Relaxed structures: AlGaNP

A uniaxial stress strained AlGaNP along [100]. Positive strain is tensile. Indices refer to the conventional cell of the ordered crystal (P1). On the hexagonal axes of the simpler crystal in which Al and Ga aren't told apart, [100] is of the type <10-10>. The atoms and the rest of the lattice relaxed, so that the only stress is the imposed one.

AlGaNP (P1), relaxed in r2SCAN (our DFT code):
12
Lattice="-3.0252 -0.5664 -5.1956 6.0282 0.0008 -0.0032 -2.0014 -5.7771 0.6387" pbc="T T T"
P 0.153 -2.408 -3.55
Ga 2.168 -3.392 -3.439
N -3.825 -5.36 -3.254
Al -1.847 -5.842 -3.14
P 3.165 -2.258 -1.776
Ga -0.826 -3.201 -1.692
N -0.899 -5.162 -1.471
Ga 1.159 -5.724 -1.427
P 0.192 -2.031 -0.071
Al 2.172 -3.081 0.067
Al -1.829 -5.465 0.317
N 2.218 -4.944 0.322

AlGaNP (P1), relaxed in PBEsol (our DFT code):
12
Lattice="-3.012 -0.5614 -5.1771 6.0027 -0.0022 -0.0032 -1.99 -5.7968 0.6425" pbc="T T T"
P 0.151 -2.405 -3.539
Ga 2.16 -3.412 -3.423
N -3.807 -5.376 -3.234
Al -1.837 -5.848 -3.122
P 3.151 -2.256 -1.767
Ga -0.821 -3.222 -1.683
N -0.889 -5.181 -1.459
Ga 1.16 -5.732 -1.414
P 0.194 -2.027 -0.071
Al 2.163 -3.11 0.069
Al -1.817 -5.473 0.32
N 2.209 -4.975 0.325

AlGaNP (P1), relaxed in HSE06 (our DFT code):
12
Lattice="-3.0239 -0.5662 -5.1883 6.0249 0.0014 -0.0027 -2.0009 -5.7824 0.6387" pbc="T T T"
P 0.154 -2.406 -3.551
Ga 2.167 -3.4 -3.435
N -3.829 -5.364 -3.242
Al -1.85 -5.845 -3.132
P 3.164 -2.259 -1.773
Ga -0.825 -3.21 -1.69
N -0.895 -5.167 -1.466
Ga 1.158 -5.727 -1.419
P 0.197 -2.028 -0.075
Al 2.171 -3.085 0.068
Al -1.829 -5.468 0.319
N 2.209 -4.948 0.318

AlGaNP (P1), relaxed in LDA (CP2K):
12
Lattice="-2.9954 -0.5596 -5.1476 5.9703 -0.001 -0.0037 -1.9805 -5.7457 0.6362" pbc="T T T"
P 0.147 -2.388 -3.527
Ga 2.148 -3.373 -3.407
N -3.788 -5.332 -3.216
Al -1.828 -5.803 -3.106
P 3.131 -2.243 -1.752
Ga -0.816 -3.184 -1.677
N -0.885 -5.138 -1.453
Ga 1.152 -5.689 -1.407
P 0.198 -2.013 -0.071
Al 2.15 -3.077 0.067
Al -1.807 -5.429 0.317
N 2.196 -4.925 0.32

AlGaNP (P1), +0.75% uniaxial strain along [100], relaxed in r2SCAN (our DFT code):
12
Lattice="-3.0468 -0.5705 -5.1799 6.073 0.0118 -0.0054 -2.0272 -5.7753 0.6386" pbc="T T T"
P 0.153 -2.407 -3.54
Ga 2.175 -3.382 -3.43
N -3.862 -5.361 -3.242
Al -1.869 -5.839 -3.129
P 3.188 -2.25 -1.771
Ga -0.843 -3.198 -1.687
N -0.917 -5.158 -1.466
Ga 1.163 -5.715 -1.421
P 0.191 -2.031 -0.07
Al 2.179 -3.073 0.066
Al -1.85 -5.463 0.317
N 2.224 -4.936 0.32

AlGaNP (P1), +0.75% uniaxial strain along [100], relaxed in PBEsol (our DFT code):
12
Lattice="-3.0344 -0.5666 -5.1571 6.0475 0.0123 -0.005 -2.019 -5.7935 0.6423" pbc="T T T"
P 0.151 -2.402 -3.525
Ga 2.163 -3.399 -3.41
N -3.847 -5.377 -3.218
Al -1.862 -5.844 -3.109
P 3.174 -2.246 -1.761
Ga -0.842 -3.216 -1.676
N -0.907 -5.175 -1.453
Ga 1.16 -5.721 -1.407
P 0.192 -2.027 -0.069
Al 2.167 -3.097 0.069
Al -1.842 -5.471 0.321
N 2.213 -4.963 0.322

AlGaNP (P1), +0.75% uniaxial strain along [100], relaxed in HSE06 (our DFT code):
12
Lattice="-3.0428 -0.5719 -5.1746 6.0683 0.0118 -0.0073 -2.0258 -5.7802 0.6377" pbc="T T T"
P 0.153 -2.406 -3.543
Ga 2.174 -3.391 -3.431
N -3.861 -5.367 -3.232
Al -1.867 -5.842 -3.124
P 3.184 -2.253 -1.772
Ga -0.841 -3.207 -1.688
N -0.909 -5.164 -1.463
Ga 1.163 -5.718 -1.417
P 0.193 -2.03 -0.074
Al 2.178 -3.077 0.064
Al -1.848 -5.466 0.319
N 2.219 -4.94 0.316

AlGaNP (P1), +1.5% uniaxial strain along [100], relaxed in r2SCAN (our DFT code):
12
Lattice="-3.0693 -0.5739 -5.1684 6.1182 0.0212 -0.0066 -2.0512 -5.7719 0.6384" pbc="T T T"
P 0.154 -2.406 -3.531
Ga 2.183 -3.372 -3.422
N -3.898 -5.361 -3.234
Al -1.89 -5.834 -3.121
P 3.211 -2.244 -1.768
Ga -0.858 -3.194 -1.684
N -0.935 -5.153 -1.462
Ga 1.169 -5.705 -1.417
P 0.19 -2.032 -0.069
Al 2.188 -3.064 0.065
Al -1.87 -5.459 0.317
N 2.232 -4.927 0.319

AlGaNP (P1), +1.5% uniaxial strain along [100], relaxed in PBEsol (our DFT code):
12
Lattice="-3.0562 -0.5711 -5.1415 6.0925 0.0239 -0.0072 -2.0451 -5.7901 0.6419" pbc="T T T"
P 0.152 -2.401 -3.515
Ga 2.169 -3.387 -3.401
N -3.884 -5.377 -3.206
Al -1.885 -5.84 -3.099
P 3.197 -2.238 -1.757
Ga -0.859 -3.212 -1.671
Ga 1.164 -5.711 -1.402
N -0.925 -5.17 -1.448
P 0.191 -2.027 -0.069
Al 2.174 -3.086 0.067
Al -1.865 -5.468 0.321
N 2.219 -4.953 0.32

AlGaNP (P1), +1.5% uniaxial strain along [100], relaxed in HSE06 (our DFT code):
12
Lattice="-3.0655 -0.5751 -5.1609 6.1134 0.0221 -0.0083 -2.0506 -5.779 0.6381" pbc="T T T"
P 0.153 -2.405 -3.532
Ga 2.181 -3.382 -3.421
N -3.898 -5.368 -3.223
Al -1.889 -5.839 -3.115
P 3.207 -2.245 -1.766
Ga -0.857 -3.204 -1.683
N -0.928 -5.16 -1.459
Ga 1.168 -5.709 -1.413
P 0.192 -2.03 -0.072
Al 2.186 -3.07 0.064
Al -1.868 -5.464 0.318
N 2.226 -4.933 0.315

AlGaNP (P1), +2.25% uniaxial strain along [100], relaxed in r2SCAN (our DFT code):
12
Lattice="-3.0918 -0.5772 -5.1572 6.1633 0.0301 -0.0079 -2.0741 -5.7684 0.6382" pbc="T T T"
P 0.154 -2.406 -3.524
Ga 2.192 -3.363 -3.415
N -3.934 -5.361 -3.226
Al -1.91 -5.83 -3.114
P 3.234 -2.237 -1.764
Ga -0.872 -3.19 -1.68
N -0.954 -5.148 -1.459
Ga 1.179 -5.696 -1.413
P 0.189 -2.032 -0.069
Al 2.197 -3.055 0.064
Al -1.888 -5.456 0.316
N 2.24 -4.919 0.318

AlGaNP (P1), +2.25% uniaxial strain along [100], relaxed in PBEsol (our DFT code):
12
Lattice="-3.0787 -0.5752 -5.1317 6.1375 0.0338 -0.0084 -2.0687 -5.7854 0.6413" pbc="T T T"
P 0.153 -2.399 -3.508
Ga 2.178 -3.377 -3.396
N -3.919 -5.377 -3.2
Al -1.906 -5.834 -3.093
P 3.22 -2.232 -1.754
Ga -0.873 -3.207 -1.669
Ga 1.167 -5.701 -1.399
N -0.943 -5.164 -1.445
P 0.19 -2.028 -0.068
Al 2.183 -3.075 0.067
Al -1.884 -5.462 0.321
N 2.228 -4.943 0.32

AlGaNP (P1), +2.25% uniaxial strain along [100], relaxed in HSE06 (our DFT code):
12
Lattice="-3.0882 -0.5782 -5.1476 6.1586 0.0318 -0.0095 -2.0741 -5.7773 0.6385" pbc="T T T"
P 0.153 -2.404 -3.522
Ga 2.189 -3.374 -3.411
N -3.934 -5.369 -3.214
Al -1.909 -5.835 -3.106
P 3.23 -2.238 -1.761
Ga -0.873 -3.202 -1.677
N -0.947 -5.156 -1.454
Ga 1.176 -5.7 -1.408
P 0.192 -2.031 -0.07
Al 2.194 -3.063 0.065
Al -1.886 -5.462 0.318
N 2.233 -4.926 0.314

AlGaNP (P1), +2.25% uniaxial strain along [100], relaxed in LDA (CP2K):
12
Lattice="-3.0615 -0.5716 -5.1009 6.1038 0.0325 -0.0086 -2.0564 -5.7405 0.6361" pbc="T T T"
P 0.149 -2.384 -3.495
Ga 2.167 -3.345 -3.377
N -3.897 -5.337 -3.182
Al -1.895 -5.792 -3.075
Ga -0.867 -3.175 -1.661
P 3.199 -2.22 -1.737
Ga 1.16 -5.66 -1.392
N -0.938 -5.126 -1.438
P 0.196 -2.015 -0.068
Al 2.172 -3.052 0.066
Al -1.872 -5.423 0.319
N 2.217 -4.901 0.318

AlGaNP (P1), +2.25% uniaxial strain along [100], other dimensions held, relaxed in r2SCAN (our DFT code):
12
Lattice="-3.093 -0.5664 -5.1952 6.1634 0.0007 -0.0033 -2.0462 -5.7775 0.6388" pbc="T T T"
P 0.168 -2.418 -3.547
Ga 2.209 -3.386 -3.439
N -3.913 -5.359 -3.255
Al -1.888 -5.842 -3.138
P 3.247 -2.264 -1.776
Ga -0.856 -3.196 -1.693
N -0.935 -5.159 -1.472
Ga 1.199 -5.723 -1.426
P 0.204 -2.041 -0.07
Al 2.215 -3.075 0.066
Al -1.867 -5.465 0.315
N 2.263 -4.942 0.322

AlGaNP (P1), +2.25% uniaxial strain along [100], other dimensions held, relaxed in PBEsol (our DFT code):
12
Lattice="-3.0804 -0.5611 -5.1785 6.1376 -0.0025 -0.0024 -2.0345 -5.7962 0.6426" pbc="T T T"
P 0.169 -2.414 -3.537
Ga 2.199 -3.404 -3.424
N -3.894 -5.373 -3.236
Al -1.88 -5.849 -3.123
P 3.236 -2.265 -1.767
Ga -0.852 -3.214 -1.684
N -0.921 -5.177 -1.46
Ga 1.193 -5.734 -1.413
P 0.208 -2.039 -0.069
Al 2.205 -3.1 0.069
Al -1.858 -5.474 0.32
N 2.255 -4.972 0.325

AlGaNP (P1), +2.25% uniaxial strain along [100], other dimensions held, relaxed in HSE06 (our DFT code):
12
Lattice="-3.0923 -0.5657 -5.1888 6.1586 0.0012 -0.0013 -2.0448 -5.7834 0.6388" pbc="T T T"
P 0.165 -2.415 -3.547
Ga 2.205 -3.394 -3.434
N -3.915 -5.363 -3.245
Al -1.888 -5.844 -3.132
P 3.242 -2.264 -1.771
Ga -0.856 -3.205 -1.69
N -0.927 -5.165 -1.467
Ga 1.196 -5.725 -1.419
P 0.207 -2.039 -0.072
Al 2.213 -3.081 0.068
Al -1.864 -5.469 0.317
N 2.257 -4.948 0.32
